Relaxed structures: ScGa3O6

In ScGa3O6, every Ga atom was replaced by Al, In or Bi. Each began in the structure of ScGa3O6, and the atoms and the lattice relaxed within its symmetry.

ScGa3O6 (Cm), relaxed in TPSS (VASP):
{"group": "Cm", "cell": {"a": 12.606, "b": 3.132, "c": 5.926, "beta": 103.25}, "sites": [["Ga", "2a", 0.0881, 0, 0.7909], ["Ga", "2a", 0.3448, 0, 0.6907], ["Ga", "2a", 0.4056, 0.5, 0.2039], ["O", "2a", 0.0051, 0.5, 0.742], ["O", "2a", 0.1636, 0, 0.0969], ["O", "2a", 0.1764, 0, 0.5757], ["O", "2a", 0.3314, 0.5, 0.4451], ["O", "2a", 0.3404, 0.5, 0.889], ["O", "2a", 0.4879, 0, 0.2496], ["Sc", "2a", 0.1567, 0.5, 0.316]]}

ScGa3O6 (Cm), relaxed in PW91 (SIESTA):
{"group": "Cm", "cell": {"a": 12.718, "b": 3.153, "c": 5.956, "beta": 103.18}, "sites": [["Ga", "2a", 0.0933, 0, 0.7952], ["Ga", "2a", 0.1552, 0.5, 0.3093], ["Ga", "2a", 0.4112, 0.5, 0.2087], ["O", "2a", 0.0105, 0.5, 0.7498], ["O", "2a", 0.1615, 0, 0.1098], ["O", "2a", 0.1696, 0, 0.5558], ["O", "2a", 0.324, 0.5, 0.4273], ["O", "2a", 0.3367, 0.5, 0.9005], ["O", "2a", 0.4947, 0, 0.2583], ["Sc", "2a", 0.3433, 0, 0.6854]]}

ScAl3O6 (Cm), relaxed in PBEsol (VASP):
{"group": "Cm", "cell": {"a": 12.164, "b": 3.022, "c": 5.757, "beta": 103.13}, "sites": [["Al", "2a", 0.0962, 0, 0.7994], ["Al", "2a", 0.1545, 0.5, 0.3109], ["Al", "2a", 0.4137, 0.5, 0.21], ["O", "2a", 0.018, 0.5, 0.7519], ["O", "2a", 0.1543, 0, 0.1105], ["O", "2a", 0.1659, 0, 0.5541], ["O", "2a", 0.321, 0.5, 0.4115], ["O", "2a", 0.338, 0.5, 0.9105], ["O", "2a", 0.4935, 0, 0.2592], ["Sc", "2a", 0.3449, 0, 0.6819]]}

ScAl3O6 (Cm), relaxed in TPSS (VASP):
{"group": "Cm", "cell": {"a": 12.202, "b": 3.036, "c": 5.781, "beta": 103.1}, "sites": [["Al", "2a", 0.0965, 0, 0.7999], ["Al", "2a", 0.154, 0.5, 0.3102], ["Al", "2a", 0.4138, 0.5, 0.2096], ["O", "2a", 0.019, 0.5, 0.7531], ["O", "2a", 0.1539, 0, 0.1107], ["O", "2a", 0.1656, 0, 0.5542], ["O", "2a", 0.321, 0.5, 0.4104], ["O", "2a", 0.338, 0.5, 0.9117], ["O", "2a", 0.4931, 0, 0.2592], ["Sc", "2a", 0.345, 0, 0.681]]}

ScAl3O6 (Cm), relaxed in PW91 (SIESTA):
{"group": "Cm", "cell": {"a": 12.264, "b": 3.048, "c": 5.797, "beta": 103.09}, "sites": [["Al", "2a", 0.0865, 0, 0.7903], ["Al", "2a", 0.3457, 0, 0.6898], ["Al", "2a", 0.4039, 0.5, 0.2008], ["O", "2a", 0.0067, 0.5, 0.7416], ["O", "2a", 0.1627, 0, 0.0903], ["O", "2a", 0.1784, 0, 0.5865], ["O", "2a", 0.334, 0.5, 0.4459], ["O", "2a", 0.345, 0.5, 0.8898], ["O", "2a", 0.4822, 0, 0.248], ["Sc", "2a", 0.1549, 0.5, 0.3169]]}

ScIn3O6 (Cm), relaxed in PBEsol (VASP):
{"group": "Cm", "cell": {"a": 12.092, "b": 3.261, "c": 6.824, "beta": 106.36}, "sites": [["In", "2a", 0.1357, 0, 0.8222], ["In", "2a", 0.3523, 0, 0.6707], ["In", "2a", 0.3663, 0.5, 0.1766], ["O", "2a", 0.0278, 0.5, 0.8044], ["O", "2a", 0.1573, 0, 0.5208], ["O", "2a", 0.2065, 0, 0.1486], ["O", "2a", 0.2916, 0.5, 0.8541], ["O", "2a", 0.3379, 0.5, 0.4669], ["O", "2a", 0.477, 0, 0.2116], ["Sc", "2a", 0.1476, 0.5, 0.3241]]}

ScIn3O6 (Cm), relaxed in TPSS (VASP):
{"group": "Cm", "cell": {"a": 12.188, "b": 3.283, "c": 6.899, "beta": 106.61}, "sites": [["In", "2a", 0.1344, 0, 0.8228], ["In", "2a", 0.148, 0.5, 0.3286], ["In", "2a", 0.3635, 0.5, 0.1781], ["O", "2a", 0.0234, 0.5, 0.7895], ["O", "2a", 0.1624, 0, 0.5325], ["O", "2a", 0.2095, 0, 0.1463], ["O", "2a", 0.2925, 0.5, 0.8509], ["O", "2a", 0.3424, 0.5, 0.4797], ["O", "2a", 0.4719, 0, 0.1959], ["Sc", "2a", 0.3519, 0, 0.6758]]}

ScIn3O6 (Cm), relaxed in PW91 (SIESTA):
{"group": "Cm", "cell": {"a": 12.313, "b": 3.322, "c": 6.9, "beta": 106.44}, "sites": [["In", "2a", 0.1314, 0, 0.8235], ["In", "2a", 0.148, 0.5, 0.3301], ["In", "2a", 0.3655, 0.5, 0.1783], ["O", "2a", 0.0213, 0.5, 0.7856], ["O", "2a", 0.1639, 0, 0.5349], ["O", "2a", 0.2084, 0, 0.1461], ["O", "2a", 0.2946, 0.5, 0.8509], ["O", "2a", 0.3426, 0.5, 0.4812], ["O", "2a", 0.4726, 0, 0.193], ["Sc", "2a", 0.3518, 0, 0.6763]]}

ScIn3O6 (Cm), held on the lattice of ScGa3O6, relaxed in PBEsol (VASP):
{"group": "Cm", "cell": {"a": 12.54, "b": 3.109, "c": 5.885, "beta": 103.21}, "sites": [["In", "2a", 0.0792, 0, 0.752], ["In", "2a", 0.1604, 0.5, 0.2737], ["In", "2a", 0.4125, 0.5, 0.1763], ["O", "2a", 0.0033, 0.5, 0.3506], ["O", "2a", 0.1736, 0, 0.5292], ["O", "2a", 0.1883, 0, 0.0699], ["O", "2a", 0.3118, 0.5, 0.8682], ["O", "2a", 0.3361, 0.5, 0.4438], ["O", "2a", 0.4974, 0, 0.8648], ["Sc", "2a", 0.3375, 0, 0.6715]]}

ScIn3O6 (Cm), held on the lattice of ScGa3O6, relaxed in TPSS (VASP):
{"group": "Cm", "cell": {"a": 12.605, "b": 3.132, "c": 5.926, "beta": 103.26}, "sites": [["In", "2a", 0.0757, 0, 0.7442], ["In", "2a", 0.1615, 0.5, 0.2708], ["In", "2a", 0.4156, 0.5, 0.1763], ["O", "2a", 0.005, 0.5, 0.3601], ["O", "2a", 0.174, 0, 0.5266], ["O", "2a", 0.1857, 0, 0.0639], ["O", "2a", 0.3115, 0.5, 0.8701], ["O", "2a", 0.3378, 0.5, 0.4443], ["O", "2a", 0.4966, 0, 0.8713], ["Sc", "2a", 0.3366, 0, 0.6725]]}

ScIn3O6 (Cm), held on the lattice of ScGa3O6, relaxed in PW91 (SIESTA):
{"group": "Cm", "cell": {"a": 12.717, "b": 3.154, "c": 5.956, "beta": 103.18}, "sites": [["In", "2a", 0.0781, 0, 0.7496], ["In", "2a", 0.1602, 0.5, 0.2713], ["In", "2a", 0.4119, 0.5, 0.1778], ["O", "2a", 0.0038, 0.5, 0.3523], ["O", "2a", 0.1744, 0, 0.5291], ["O", "2a", 0.1893, 0, 0.0678], ["O", "2a", 0.3125, 0.5, 0.8676], ["O", "2a", 0.3367, 0.5, 0.4475], ["O", "2a", 0.4964, 0, 0.8642], ["Sc", "2a", 0.3368, 0, 0.6728]]}
